Relaxed structures: In2AlSb3

In In2AlSb3, every Sb atom was replaced by P or As. Each began in the structure of In2AlSb3, and the atoms and the lattice relaxed within its symmetry.

In2AlSb3 (P3m1), relaxed in PBEsol (VASP):
{"group": "P3m1", "cell": {"a": 4.527, "c": 11.082}, "sites": [["Al", "1b", "1/3", "2/3", 0.3342], ["In", "1a", 0, 0, 0.0042], ["In", "1c", "2/3", "1/3", 0.6612], ["Sb", "1a", 0, 0, 0.7506], ["Sb", "1b", "1/3", "2/3", 0.0936], ["Sb", "1c", "2/3", "1/3", 0.4061]]}

In2AlP3 (P3m1), relaxed in PBEsol (VASP):
{"group": "P3m1", "cell": {"a": 4.059, "c": 9.951}, "sites": [["Al", "1b", "1/3", "2/3", 0.3338], ["In", "1a", 0, 0, 0.0056], ["In", "1c", "2/3", "1/3", 0.6596], ["P", "1a", 0, 0, 0.7512], ["P", "1b", "1/3", "2/3", 0.0969], ["P", "1c", "2/3", "1/3", 0.4029]]}

In2AlP3 (P3m1), relaxed in LDA (Quantum ESPRESSO):
{"group": "P3m1", "cell": {"a": 4.024, "c": 9.863}, "sites": [["Al", "1b", "1/3", "2/3", 0.3339], ["In", "1a", 0, 0, 0.0055], ["In", "1c", "2/3", "1/3", 0.6597], ["P", "1a", 0, 0, 0.7512], ["P", "1b", "1/3", "2/3", 0.0967], ["P", "1c", "2/3", "1/3", 0.4031]]}

In2AlAs3 (P3m1), relaxed in PBEsol (VASP):
{"group": "P3m1", "cell": {"a": 4.209, "c": 10.313}, "sites": [["Al", "1b", "1/3", "2/3", 0.334], ["As", "1a", 0, 0, 0.751], ["As", "1b", "1/3", "2/3", 0.0963], ["As", "1c", "2/3", "1/3", 0.4035], ["In", "1a", 0, 0, 0.0054], ["In", "1c", "2/3", "1/3", 0.6598]]}

In2AlAs3 (P3m1), relaxed in LDA (Quantum ESPRESSO):
{"group": "P3m1", "cell": {"a": 4.169, "c": 10.212}, "sites": [["Al", "1b", "1/3", "2/3", 0.3341], ["As", "1a", 0, 0, 0.751], ["As", "1b", "1/3", "2/3", 0.0961], ["As", "1c", "2/3", "1/3", 0.4036], ["In", "1a", 0, 0, 0.0052], ["In", "1c", "2/3", "1/3", 0.6599]]}

In2AlAs3 (P3m1), held on the lattice of In2AlSb3, relaxed in PBEsol (VASP):
{"group": "P3m1", "cell": {"a": 4.527, "c": 11.082}, "sites": [["Al", "1b", "1/3", "2/3", 0.3306], ["As", "1a", 0, 0, 0.7509], ["As", "1b", "1/3", "2/3", 0.095], ["As", "1c", "2/3", "1/3", 0.4049], ["In", "1a", 0, 0, 0.0066], ["In", "1c", "2/3", "1/3", 0.6621]]}

In2AlAs3 (P3m1), held on the lattice of In2AlSb3, relaxed in LDA (Quantum ESPRESSO):
{"group": "P3m1", "cell": {"a": 4.476, "c": 10.955}, "sites": [["Al", "1b", "1/3", "2/3", 0.3309], ["As", "1a", 0, 0, 0.7509], ["As", "1b", "1/3", "2/3", 0.0945], ["As", "1c", "2/3", "1/3", 0.4054], ["In", "1a", 0, 0, 0.0061], ["In", "1c", "2/3", "1/3", 0.6622]]}
